Ta3Nb4VC8 (Cm)

Ta3Nb4VC8 was derived from Ta3Nb4VN8 (Cm; itself made from NbN by substitution) by replacing N by C.

Method
The geometry is from r2SCAN (our DFT code, 500 eV cutoff) under symmetry constraints. Values from PBEsol (our DFT code) and the machine-learned potential MACE-MPA-0 follow a separate relaxation.

Computing times, on virtual CPUs of a shared Intel Xeon (Granite Rapids) server
Method | k-points | One run
r2SCAN (our DFT code) | 10×4×10 | 3.2 min on 6 CPUs
r2SCAN (VASP) | 10×4×10 | not given
PBEsol (our DFT code) | 10×4×10 | 3.4 min on 2 CPUs
r2SCAN+SOC (our DFT code) | 10×4×10 | 11 min on 6 CPUs
MACE-MPA-0 | n/a | under 1 s on 1 CPU
One run is the wall time to compute the 16-atom cell from scratch, at fixed geometry with those k-points, plus any analysis of its bands, orbitals and charges, which differs between methods.

The density of states is a broadened average over interpolated bands, and can be 20% or more from the value at the Fermi level itself. The formation energy's elemental references include diamond-cubic C.

Structure
data_Ta3Nb4VC8
_symmetry_space_group_name_H-M 'Cm'
_symmetry_Int_Tables_number 8
_cell_length_a 16.766
_cell_length_b 3.037
_cell_length_c 7.695
_cell_angle_alpha 90
_cell_angle_beta 112.68
_cell_angle_gamma 90
loop_
_atom_site_label
_atom_site_fract_x
_atom_site_fract_y
_atom_site_fract_z
C1 0.4593 0 0.0358
C2 0.8369 0 0.1664
C3 0.2084 0 0.2896
C4 0.5807 0 0.4139
C5 0.9589 0 0.5562
C6 0.3344 0 0.6674
C7 0.7096 0 0.7935
C8 0.0766 0 0.9125
V1 0.4789 0 0.77
Nb1 0.2327 0 0.0261
Nb2 0.3581 0 0.4063
Nb3 0.7263 0 0.5171
Nb4 0.102 0 0.652
Ta1 0.8563 0 0.8898
Ta2 0.6011 0 0.1335
Ta3 0.9797 0 0.2697

Properties
Formation energy (eV/atom): r2SCAN gives −0.251, PBEsol gives −0.205, MACE-MPA-0 gives −0.211
Volume per atom (Å³): r2SCAN gives 11.30, PBEsol gives 11.07, MACE-MPA-0 gives 11.48
Bulk modulus (GPa): MACE-MPA-0 gives 305
Density of states within 0.4 eV of E_F (states/eV per atom): r2SCAN gives 0.70, PBEsol gives 0.74

It has no band gap in r2SCAN, and the states at the Fermi level are mainly Nb d and Ta d.

Stability
At 0 K, MACE-MPA-0 finds no imaginary vibration in a supercell of 64 atoms.